Relaxed structures: Bi2Sb2STe5

In Bi2Sb2STe5, one Sb atom in 6 was replaced by P, Sn or Hf. All runs used one cell of 30 atoms, in which the atoms and the lattice relaxed.

Bi2Sb2STe5 (P-1), relaxed in rVV10 (our DFT code):
{"group": "P-1", "cell": {"a": 4.366, "b": 7.541, "c": 10.525, "alpha": 76.34, "beta": 89.92, "gamma": 89.96}, "sites": [["Bi", "2i", 0.0001, 0.3823, 0.807], ["S", "1a", 0, 0, 0], ["Sb", "2i", 0.4993, 0.9037, 0.8227], ["Te", "1e", 0.5, 0.5, 0], ["Te", "2i", 0, 0.7913, 0.6559], ["Te", "2i", 0.4991, 0.7232, 0.3705]]}

P substituting for Sb in Bi2Sb2STe5 (P-1), 1 in 6, relaxed in rVV10 (our DFT code):
30
Lattice="7.5111 -4.3652 -0.0022 -2.5197 4.3419 10.2191 -7.4968 -8.7059 0.0254" pbc="T T T"
Te -3.74 -6.529 0.022
Te 3.782 -6.533 0.03
S -0.024 -4.488 0.159
Sb -1.246 -10.945 1.744
Sb -1.165 -6.461 1.831
Sb -1.15 -2.195 1.833
Bi 2.371 -8.737 2.003
Bi 2.375 -4.369 1.994
Bi -5.057 -8.704 2.069
Te 5.104 -4.386 3.515
Te -2.408 -4.333 3.541
Te -2.443 -8.717 3.58
Te 1.155 -6.557 3.839
Te -6.365 -6.533 3.791
Te 1.193 -2.172 3.849
Te -3.656 -6.54 6.464
Te -3.689 -2.208 6.466
Te 4.024 -2.204 6.5
Te -7.675 -4.524 6.702
Te -0.025 -4.315 6.724
Te -0.121 0.101 6.714
P -1.251 2.143 7.936
Bi -4.964 -4.415 8.253
Bi -4.862 -0.007 8.307
Sb -1.354 -2.182 8.415
Bi 2.69 0.02 8.355
Sb -1.4 -6.487 8.503
S -2.467 -4.441 10.11
S -2.59 -8.533 10.213
Te 1.135 2.134 10.172

P substituting for Sb in Bi2Sb2STe5 (P-1), 1 in 6, relaxed in r2SCAN+D3(BJ) (our DFT code):
30
Lattice="7.3456 -4.2809 -0.0039 -2.4766 4.2406 10.364 -7.3309 -8.5367 0.0495" pbc="T T T"
Te -3.651 -6.399 0.039
Te 3.701 -6.408 0.027
S -0.048 -4.364 0.288
Sb -1.255 -10.691 1.805
Sb -1.114 -6.279 1.804
Sb -1.115 -2.208 1.857
Bi 2.296 -8.567 1.965
Bi 2.352 -4.286 1.993
Bi -4.941 -8.528 2.08
Te 5.013 -4.29 3.497
Te -2.361 -4.246 3.507
Te -2.398 -8.56 3.569
Te -6.202 -6.385 3.771
Te 1.144 -6.417 3.79
Te 1.174 -2.134 3.796
Te -3.586 -6.44 6.69
Te -3.643 -2.202 6.654
Te 3.922 -2.185 6.679
Te -7.526 -4.498 6.899
Te -0.002 -4.175 6.89
Te -0.151 0.063 6.888
P -1.249 2.069 8.076
Bi -4.887 -4.36 8.429
Sb -1.307 -2.202 8.533
Bi -4.788 -0.023 8.465
Bi 2.606 0.004 8.52
Sb -1.431 -6.435 8.767
S -2.505 -8.307 10.273
S -2.412 -4.421 10.263
Te 1.109 2.076 10.328

P substituting for Sb in Bi2Sb2STe5 (P-1), 1 in 6, relaxed in HSE06+D3(BJ) (VASP):
30
Lattice="7.2324 -4.1785 -0.0223 -2.4403 4.1792 9.8878 -7.2136 -8.3247 0.0129" pbc="T T T"
S -0.063 -12.411 0.001
Te 3.64 -6.247 0.016
S 0.024 -4.263 0.02
Sb -1.171 -10.491 1.617
Sb -1.093 -2.061 1.716
Sb -1.128 -6.226 1.755
Bi 2.289 -8.358 1.944
Bi -4.888 -8.336 1.96
Bi 2.266 -4.18 1.964
Te -2.33 -8.336 3.409
Te -2.303 -4.157 3.407
Te 4.925 -4.214 3.373
Te -6.157 -6.276 3.673
Te 1.092 -6.294 3.75
Te 1.146 -2.065 3.776
Te -3.519 -6.222 6.178
Te -3.544 -2.08 6.217
Te 3.895 -2.084 6.22
Te -7.402 -4.309 6.485
Te -0.054 -4.107 6.473
Te -0.152 0.146 6.522
P -1.242 2.094 7.776
Bi -4.773 -4.197 7.992
Bi -4.679 0.037 8.03
Bi 2.598 0.038 8.055
Sb -1.342 -6.124 8.17
Sb -1.362 -1.987 8.2
S -2.401 -4.222 9.773
Te 1.06 2.041 9.807
Te -6.038 -2.058 9.886

Sn substituting for Sb in Bi2Sb2STe5 (P-1), 1 in 6, relaxed in rVV10 (our DFT code):
30
Lattice="7.5194 -4.36 0.007 -2.4944 4.3639 10.1923 -7.5349 -8.7465 -0.0044" pbc="T T T"
Te 3.773 -2.188 0.013
S -0.028 -8.826 0.089
S 0 -0.049 0.066
Sb -1.172 -10.872 1.757
Sb -1.182 -6.553 1.841
Sb -1.172 -2.145 1.825
Bi -5.144 -8.736 1.98
Bi 2.379 -8.742 1.966
Bi 2.409 -4.36 2.016
Te -2.426 -8.739 3.531
Te -2.433 -4.377 3.521
Te 5.085 -4.362 3.543
Te -6.373 -6.551 3.79
Te 1.154 -6.565 3.798
Te 1.165 -2.181 3.816
Te -3.684 -6.567 6.366
Te -3.656 -2.183 6.39
Te 3.871 -2.198 6.402
Te -7.577 -4.358 6.651
Te -0.082 -4.376 6.67
Te -0.074 -0.027 6.652
Bi -4.913 -4.373 8.182
Bi -4.878 0.001 8.224
Bi 2.603 -0.015 8.168
Sb -1.313 -6.561 8.32
Sb -1.311 -2.141 8.327
Sn -1.378 2.181 8.484
Te -6.267 -2.206 10.185
Te 1.266 -2.178 10.192
S -2.515 0.035 10.157

Sn substituting for Sb in Bi2Sb2STe5 (P-1), 1 in 6, relaxed in r2SCAN+D3(BJ) (our DFT code):
30
Lattice="7.3562 -4.2794 0.0082 -2.4473 4.2683 10.2561 -7.3644 -8.5729 0.0102" pbc="T T T"
Te 3.678 -6.412 0.011
Te 3.671 -2.152 0.005
S 0.019 -0.149 0.062
S -0.043 -8.687 0.154
Sb -1.123 -10.598 1.723
Sb -1.149 -2.087 1.797
Bi -5.049 -8.573 1.94
Sb -1.156 -6.432 1.851
Bi 2.348 -8.572 1.956
Bi 2.386 -4.278 2.023
Te -2.359 -8.563 3.469
Te -2.372 -4.312 3.488
Te 4.98 -4.293 3.503
Te -6.242 -6.421 3.726
Te 1.133 -6.443 3.762
Te 1.143 -2.127 3.763
Te -3.618 -6.459 6.485
Te -3.589 -2.149 6.518
Te 3.812 -2.172 6.551
Te -7.419 -4.287 6.784
Te -0.095 -4.294 6.796
Te -0.087 -0.044 6.778
Bi -4.819 -4.299 8.28
Bi -4.762 -0.002 8.341
Bi 2.534 -0.031 8.251
Sb -1.267 -6.443 8.382
Sb -1.292 -2.087 8.409
Sn -1.369 2.129 8.631
S -2.455 0.095 10.157
Te -6.135 -2.173 10.251

Sn substituting for Sb in Bi2Sb2STe5 (P-1), 1 in 6, relaxed in HSE06+D3(BJ) (VASP):
30
Lattice="7.2153 -4.1851 -0.0244 -2.4257 4.206 9.8256 -7.2286 -8.393 0.0041" pbc="T T T"
S -0.024 -12.535 0.03
Te -3.614 -10.48 0.001
S -0.028 -8.417 0.064
Sb -1.103 -10.476 1.65
Sb -1.104 -6.32 1.72
Sb -1.115 -2.087 1.777
Bi 2.284 -8.385 1.906
Bi 2.289 -4.195 1.917
Bi -4.922 -8.383 1.952
Te -2.305 -8.394 3.416
Te -2.307 -4.201 3.409
Te 4.904 -4.185 3.39
Te -6.136 -6.284 3.727
Te 1.101 -6.289 3.705
Te 1.123 -2.105 3.733
Te -3.561 -6.278 6.063
Te -3.531 -2.075 6.086
Te 3.679 -2.081 6.08
Te -7.328 -4.162 6.404
Te -0.127 -4.173 6.383
Te -0.118 0 6.393
Bi 2.481 0.011 7.849
Bi -4.739 -4.175 7.864
Bi -4.724 0.012 7.888
Sb -1.31 -6.288 8.019
Sb -1.312 -2.046 8.05
Sn -1.365 2.106 8.167
Te -6.05 -2.095 9.823
Te 1.19 -2.077 9.803
S -2.435 -0.011 9.804

Hf substituting for Sb in Bi2Sb2STe5 (P-1), 1 in 6, relaxed in rVV10 (our DFT code):
30
Lattice="7.5561 -4.4305 0.0262 -2.5144 4.3766 10.1938 -7.5021 -8.7683 0.017" pbc="T T T"
S -0.027 -8.848 0.222
Sb -1.066 -10.845 1.865
Sb -1.119 -6.689 1.862
Bi -5.091 -8.806 1.975
Bi 2.466 -8.797 1.963
Sb -1.225 -2.208 1.974
Bi 2.497 -4.408 2.074
Te -2.372 -8.776 3.545
Te -2.428 -4.427 3.565
Te 5.121 -4.419 3.612
Te -6.356 -6.583 3.757
Te 1.2 -6.631 3.802
Te 1.188 -2.191 3.808
Te -3.654 -6.625 6.407
Te -3.694 -2.207 6.388
Te 4.053 -2.22 6.553
Te -0.088 -4.43 6.686
Te -7.606 -4.542 6.776
Te -0.131 0.102 6.752
Bi -4.873 -4.395 8.208
Bi -4.925 0.012 8.189
Bi 2.591 -0.048 8.167
Sb -1.245 -6.695 8.296
Sb -1.291 -2.178 8.272
Hf -1.481 2.176 8.691
S -2.411 0.305 9.994
S -2.386 4.058 10.011
Te 1.128 2.151 10.117
Te -6.247 -2.208 10.174
Te 1.262 -2.224 10.209

Hf substituting for Sb in Bi2Sb2STe5 (P-1), 1 in 6, relaxed in r2SCAN+D3(BJ) (our DFT code):
30
Lattice="7.3735 -4.3433 0.029 -2.4365 4.3138 10.2748 -7.3415 -8.6313 -0.0054" pbc="T T T"
S -0.039 -8.686 0.261
Sb -1.02 -10.648 1.801
Sb -1.092 -6.593 1.831
Bi -5.016 -8.662 1.913
Bi 2.429 -8.637 1.942
Sb -1.199 -2.167 1.933
Bi 2.445 -4.318 2.06
Te -2.328 -8.636 3.449
Te -2.358 -4.338 3.512
Te 5.006 -4.344 3.552
Te -6.212 -6.473 3.68
Te 1.158 -6.519 3.741
Te 1.139 -2.14 3.752
Te -3.565 -6.51 6.512
Te -3.607 -2.156 6.525
Te 3.939 -2.176 6.676
Te -0.105 -4.341 6.844
Te -7.42 -4.443 6.88
Te -0.115 0.089 6.876
Bi -4.763 -4.317 8.293
Bi -4.799 0.023 8.317
Bi 2.561 -0.035 8.27
Sb -1.224 -6.577 8.395
Sb -1.266 -2.104 8.377
Hf -1.41 2.133 8.747
S -2.36 0.31 10.063
S -2.325 3.981 10.074
Te -6.099 -2.174 10.24
Te 1.124 2.129 10.21
Te 1.235 -2.156 10.291

Hf substituting for Sb in Bi2Sb2STe5 (P-1), 1 in 6, relaxed in HSE06+D3(BJ) (VASP):
30
Lattice="7.2085 -4.2525 0.0365 -2.3461 4.2641 9.7258 -7.232 -8.5444 -0.0403" pbc="T T T"
S -0.054 -8.569 0.115
Sb -1.062 -10.561 1.722
Sb -1.068 -6.457 1.715
Sb -1.15 -2.143 1.818
Bi -4.936 -8.563 1.858
Bi 2.323 -8.509 1.877
Bi 2.355 -4.245 1.986
Te -2.286 -8.518 3.329
Te -2.312 -4.303 3.386
Te 4.916 -4.236 3.456
Te -6.12 -6.409 3.612
Te 1.097 -6.404 3.673
Te 1.09 -2.116 3.694
Te -3.483 -6.423 5.998
Te -3.505 -2.137 6.008
Te 3.88 -2.109 6.165
Te -7.288 -4.384 6.389
Te -0.129 -4.271 6.4
Te -0.117 0.089 6.419
Bi -4.64 -4.266 7.774
Bi -4.672 0.007 7.787
Bi 2.529 -0.004 7.773
Sb -1.244 -6.466 7.955
Sb -1.261 -2.087 7.958
Hf -1.341 2.141 8.214
S -2.28 0.334 9.563
S -2.274 3.949 9.582
Te -5.964 -2.151 9.677
Te 1.226 -2.108 9.731
Te 1.161 2.126 9.668
